Relaxed structures: FeAl6

In FeAl6, one Al atom in 24 (site 1 of 3) was replaced by Si, Cd or Sn. All runs used one cell of 28 atoms, in which the atoms and the lattice relaxed.

FeAl6 (Cmcm), relaxed in HISS:
{"group": "Cmcm", "cell": {"a": 7.336, "b": 6.372, "c": 8.677}, "sites": [["Al", "8e", 0.1755, 0, 0], ["Al", "8f", 0, 0.3534, 0.0994], ["Al", "8g", 0.1822, 0.2872, 0.75], ["Fe", "4c", 0, 0.0438, 0.25]]}

Si substituting for Al (site 1 of 3) in FeAl6 (Cmcm), 1 in 24, relaxed in r2SCAN:
28
Lattice="0 6.4501 -0.0116 -7.3324 0 0 3.6662 -3.2407 8.6109" pbc="T T T"
Si -6.032 0 0
Al -1.309 0 0
Al -4.961 3.225 -0.006
Al -2.369 3.225 -0.006
Al 0.006 2.249 0.796
Al -3.698 5.48 0.814
Fe 0.034 0.235 2.092
Al -4.994 1.337 2.147
Al -2.337 1.338 2.135
Fe -3.675 3.469 2.139
Al -6.006 4.544 2.139
Al -1.333 4.555 2.128
Al 0.003 2.254 3.444
Al -3.667 -0.965 3.466
Al -1.295 -0.007 4.292
Al 1.301 -0.008 4.301
Al -4.961 3.216 4.308
Al -2.365 3.218 4.299
Al 0 4.174 5.134
Al -3.663 0.955 5.155
Al -2.34 -1.335 6.46
Al 2.334 -1.345 6.471
Fe -0.009 -0.26 6.46
Al -1.328 1.872 6.453
Al 1.329 1.872 6.465
Fe -3.632 2.975 6.507
Al -0.031 -2.271 7.785
Al -3.66 0.96 7.804

Si substituting for Al (site 1 of 3) in FeAl6 (Cmcm), 1 in 24, relaxed in PBEsol:
28
Lattice="0 6.4695 -0.0108 -7.3335 0 0 3.6668 -3.2494 8.6336" pbc="T T T"
Si -6.033 0 0
Al -1.311 0 0
Al -4.962 3.235 -0.005
Al -2.369 3.235 -0.005
Al 0.007 2.255 0.796
Al -3.7 5.5 0.822
Fe 0.033 0.237 2.098
Al -2.338 1.348 2.143
Fe -3.675 3.481 2.146
Al -6.009 4.564 2.144
Al -1.332 4.575 2.135
Al -4.992 1.345 2.152
Al 0.003 2.265 3.449
Al -3.667 -0.966 3.476
Al -1.295 -0.005 4.304
Al 1.302 -0.007 4.312
Al -4.962 3.225 4.319
Al -2.364 3.227 4.311
Al 0 4.187 5.147
Al -3.664 0.956 5.174
Al 2.335 -1.354 6.488
Al -2.342 -1.344 6.479
Fe -0.008 -0.261 6.477
Al -1.326 1.875 6.471
Al 1.329 1.872 6.48
Fe -3.634 2.983 6.525
Al -0.034 -2.28 7.8
Al -3.66 0.965 7.827

Si substituting for Al (site 1 of 3) in FeAl6 (Cmcm), 1 in 24, relaxed in HISS:
28
Lattice="0 6.4135 -0.0082 -7.2868 0 0 3.6434 -3.2178 8.6025" pbc="T T T"
Si -5.988 0 0
Al -1.289 0 0
Al -4.919 3.207 -0.004
Al -2.358 3.207 -0.004
Al 0.011 2.241 0.802
Al -3.669 5.455 0.831
Fe 0.033 0.262 2.087
Al -2.321 1.347 2.125
Fe -3.654 3.477 2.137
Al -5.966 4.548 2.125
Al -1.327 4.547 2.131
Al -4.968 1.35 2.162
Al -0.003 2.246 3.432
Al -3.646 -0.955 3.456
Al -1.287 -0.004 4.292
Al 1.284 -0.005 4.299
Al -4.931 3.199 4.302
Al -2.36 3.201 4.295
Al -0.003 4.15 5.139
Al -3.647 0.95 5.162
Al -1.325 1.845 6.432
Al -2.323 -1.352 6.469
Al 2.317 -1.351 6.464
Fe -0.011 -0.281 6.457
Al 1.322 1.849 6.469
Fe -3.611 2.934 6.507
Al -0.025 -2.259 7.763
Al -3.632 0.955 7.792

Si substituting for Al (site 1 of 3) in FeAl6 (Cmcm), 1 in 24, relaxed in HSE06:
28
Lattice="0 6.4507 -0.0089 -7.3142 0 0 3.6571 -3.2373 8.6473" pbc="T T T"
Si -6.01 0 0
Al -1.298 0 0
Al -4.941 3.225 -0.004
Al -2.365 3.225 -0.004
Al 0.01 2.255 0.806
Al -3.685 5.489 0.835
Fe 0.032 0.259 2.099
Al -2.332 1.355 2.139
Fe -3.667 3.492 2.149
Al -5.991 4.57 2.141
Al -1.329 4.572 2.14
Al -4.984 1.357 2.17
Al -3.659 -0.959 3.475
Al -0.002 2.262 3.45
Al -1.294 -0.004 4.313
Al 1.292 -0.006 4.321
Al -4.951 3.218 4.326
Al -2.365 3.219 4.317
Al -3.659 0.952 5.188
Al -0.002 4.172 5.164
Al -2.334 -1.356 6.498
Al 2.328 -1.359 6.498
Fe -0.01 -0.279 6.49
Al -1.327 1.856 6.468
Al 1.326 1.858 6.5
Fe -3.625 2.955 6.539
Al -0.027 -2.276 7.804
Al -3.647 0.958 7.832

Cd substituting for Al (site 1 of 3) in FeAl6 (Cmcm), 1 in 24, relaxed in r2SCAN:
28
Lattice="0 6.3667 0.0175 -7.4123 0 0 3.7062 -3.1597 8.8334" pbc="T T T"
Cd -6.002 0 0
Al -1.265 0 0
Al -5.007 3.183 0.009
Al -2.389 3.183 0.009
Al 0.001 2.286 0.945
Al -3.632 5.456 0.936
Al -2.357 1.345 2.205
Fe -3.711 3.441 2.222
Fe -0.049 0.269 2.304
Al -5.071 1.358 2.285
Al -6.065 4.535 2.266
Al -1.351 4.528 2.251
Al -3.725 -0.918 3.535
Al -0.022 2.267 3.572
Al -1.326 0.006 4.417
Al 1.285 0.007 4.432
Al -5.032 3.201 4.434
Al -2.421 3.2 4.419
Al -3.728 0.94 5.279
Al -0.019 4.125 5.316
Fe -3.756 2.938 6.547
Al -2.358 -1.327 6.585
Al 2.355 -1.321 6.6
Fe -0.005 -0.234 6.629
Al -1.365 1.849 6.566
Al 1.349 1.862 6.646
Al 0.074 -2.249 7.915
Al -3.705 0.921 7.905

Cd substituting for Al (site 1 of 3) in FeAl6 (Cmcm), 1 in 24, relaxed in PBEsol:
28
Lattice="0 6.3812 0.0162 -7.4134 0 0 3.7067 -3.1687 8.8415" pbc="T T T"
Cd -6.001 0 0
Al -1.259 0 0
Al -5.005 3.191 0.008
Al -2.389 3.191 0.008
Al 0.004 2.286 0.936
Al -3.633 5.469 0.932
Al -2.361 1.351 2.204
Fe -3.713 3.452 2.221
Fe -0.05 0.273 2.302
Al -5.069 1.361 2.278
Al -1.348 4.541 2.252
Al -6.068 4.552 2.255
Al -3.728 -0.917 3.535
Al -0.022 2.277 3.568
Al -1.328 0.006 4.423
Al 1.283 0.007 4.435
Al -5.035 3.207 4.435
Al -2.423 3.206 4.423
Al -3.729 0.935 5.289
Al -0.021 4.13 5.322
Al -2.361 -1.339 6.602
Al 2.358 -1.328 6.606
Fe -0.006 -0.24 6.637
Al -1.362 1.852 6.579
Fe -3.757 2.94 6.555
Al 1.346 1.861 6.654
Al 0.074 -2.257 7.926
Al -3.703 0.926 7.921

Cd substituting for Al (site 1 of 3) in FeAl6 (Cmcm), 1 in 24, relaxed in HISS:
28
Lattice="0 6.338 0.0148 -7.3783 0 0 3.6892 -3.1491 8.8041" pbc="T T T"
Cd -5.984 0 0
Al -1.257 0 0
Al -4.978 3.169 0.007
Al -2.384 3.169 0.007
Al 0.002 2.269 0.939
Al -3.62 5.431 0.934
Al -2.342 1.36 2.196
Fe -3.694 3.451 2.213
Al -1.348 4.532 2.245
Fe -0.048 0.294 2.304
Al -5.049 1.372 2.265
Al -6.035 4.536 2.255
Al -3.706 -0.913 3.516
Al -0.021 2.262 3.545
Al -1.311 0.007 4.402
Al 1.273 0.009 4.414
Al -5.001 3.182 4.417
Al -2.416 3.18 4.405
Al -3.711 0.927 5.274
Al -0.017 4.102 5.303
Fe -3.738 2.895 6.515
Al -2.346 -1.348 6.564
Al 2.341 -1.343 6.574
Fe -0.005 -0.262 6.606
Al -1.36 1.817 6.554
Al 1.347 1.829 6.622
Al 0.069 -2.242 7.885
Al -3.687 0.92 7.88

Cd substituting for Al (site 1 of 3) in FeAl6 (Cmcm), 1 in 24, relaxed in HSE06:
28
Lattice="0 6.3696 0.0163 -7.4048 0 0 3.7024 -3.1628 8.8537" pbc="T T T"
Cd -6.002 0 0
Al -1.263 0 0
Al -5 3.185 0.008
Al -2.39 3.185 0.008
Al 0.001 2.285 0.946
Al -3.631 5.461 0.941
Al -2.354 1.365 2.21
Fe -3.707 3.464 2.226
Fe -0.05 0.291 2.316
Al -5.065 1.378 2.28
Al -6.058 4.558 2.268
Al -1.35 4.552 2.258
Al -3.72 -0.913 3.534
Al -0.022 2.277 3.567
Al -1.32 0.007 4.427
Al 1.281 0.008 4.44
Al -5.023 3.2 4.443
Al -2.422 3.199 4.43
Al -3.724 0.93 5.303
Al -0.018 4.12 5.336
Al -2.356 -1.351 6.602
Al 2.353 -1.345 6.612
Fe -0.004 -0.257 6.644
Al -1.363 1.829 6.59
Fe -3.752 2.916 6.554
Al 1.349 1.841 6.66
Al 0.072 -2.254 7.929
Al -3.701 0.922 7.924

Sn substituting for Al (site 1 of 3) in FeAl6 (Cmcm), 1 in 24, relaxed in r2SCAN:
28
Lattice="0 6.4433 0.0052 -7.3925 0 0 3.6963 -3.2147 8.7987" pbc="T T T"
Sn -5.993 0 0
Al -1.31 0 0
Al -4.998 3.222 0.003
Al -2.386 3.222 0.003
Al -3.597 5.481 0.913
Al -0.016 2.361 0.969
Fe -0.011 0.272 2.232
Al -2.369 1.344 2.171
Fe -3.705 3.478 2.214
Al -1.331 4.56 2.217
Al -6.051 4.535 2.291
Al -5.045 1.405 2.393
Al -3.723 -0.947 3.531
Al -0.031 2.245 3.611
Al -1.327 -0.032 4.352
Al 1.283 -0.027 4.424
Al -2.414 3.255 4.38
Al -5.023 3.26 4.452
Al -3.728 0.984 5.193
Al -0.027 4.176 5.273
Al -1.349 1.824 6.411
Al -2.354 -1.306 6.513
Al 2.365 -1.332 6.587
Fe -0.009 -0.249 6.59
Al 1.328 1.884 6.633
Fe -3.707 2.957 6.572
Al -3.712 0.868 7.835
Al 0.099 -2.252 7.891

Sn substituting for Al (site 1 of 3) in FeAl6 (Cmcm), 1 in 24, relaxed in PBEsol:
28
Lattice="0 6.4589 0.0031 -7.3954 0 0 3.6977 -3.2253 8.8133" pbc="T T T"
Sn -5.996 0 0
Al -1.31 0 0
Al -5 3.229 0.002
Al -2.387 3.229 0.002
Al -3.599 5.493 0.91
Al -0.016 2.36 0.96
Fe -0.013 0.273 2.235
Al -2.372 1.351 2.169
Fe -3.706 3.486 2.215
Al -1.328 4.573 2.214
Al -6.053 4.551 2.286
Al -5.044 1.407 2.388
Al -3.725 -0.948 3.534
Al -0.031 2.255 3.607
Al -1.328 -0.032 4.36
Al 1.283 -0.027 4.432
Al -2.415 3.261 4.384
Al -5.026 3.265 4.456
Al -3.729 0.979 5.21
Al -0.027 4.181 5.282
Al -1.347 1.826 6.429
Al -2.355 -1.318 6.53
Al 2.37 -1.34 6.603
Fe -0.009 -0.253 6.602
Al 1.326 1.882 6.648
Fe -3.71 2.96 6.581
Al 0.098 -2.26 7.906
Al -3.713 0.873 7.856

Sn substituting for Al (site 1 of 3) in FeAl6 (Cmcm), 1 in 24, relaxed in HISS:
28
Lattice="0 6.4136 0.0009 -7.3486 0 0 3.6743 -3.2057 8.7718" pbc="T T T"
Sn -5.966 0 0
Al -1.305 0 0
Al -4.959 3.207 0
Al -2.379 3.207 0
Al -3.586 5.453 0.916
Al -0.014 2.342 0.956
Fe -0.009 0.295 2.22
Al -2.352 1.352 2.152
Fe -3.685 3.483 2.206
Al -1.326 4.555 2.208
Al -6.008 4.537 2.276
Al -5.015 1.409 2.373
Al -3.697 -0.949 3.523
Al -0.031 2.237 3.577
Al -1.312 -0.023 4.338
Al 1.271 -0.015 4.41
Al -4.987 3.231 4.434
Al -2.404 3.223 4.363
Al -3.705 0.971 5.196
Al -0.022 4.157 5.249
Al -1.341 1.798 6.4
Al -2.333 -1.329 6.497
Al 2.349 -1.347 6.565
Fe -0.011 -0.275 6.566
Al 1.322 1.855 6.62
Fe -3.683 2.913 6.553
Al -3.689 0.866 7.817
Al 0.088 -2.245 7.856

Sn substituting for Al (site 1 of 3) in FeAl6 (Cmcm), 1 in 24, relaxed in HSE06:
28
Lattice="0 6.4477 0.001 -7.376 0 0 3.688 -3.2226 8.8226" pbc="T T T"
Sn -5.984 0 0
Al -1.311 0 0
Al -4.981 3.224 0.001
Al -2.385 3.224 0.001
Al -3.594 5.483 0.92
Al -0.014 2.36 0.964
Fe -0.01 0.293 2.235
Al -2.365 1.358 2.162
Fe -3.698 3.498 2.219
Al -1.326 4.578 2.22
Al -6.032 4.559 2.291
Al -5.032 1.416 2.393
Al -3.712 -0.95 3.541
Al -0.033 2.252 3.601
Al -1.321 -0.026 4.362
Al 1.277 -0.019 4.437
Al -2.411 3.244 4.386
Al -5.009 3.251 4.462
Al -3.721 0.973 5.223
Al -0.024 4.175 5.283
Al -1.344 1.809 6.43
Al -2.344 -1.334 6.533
Al 2.362 -1.352 6.604
Fe -0.01 -0.273 6.605
Fe -3.698 2.932 6.589
Al 1.323 1.867 6.662
Al 0.094 -2.258 7.904
Al -3.702 0.865 7.86
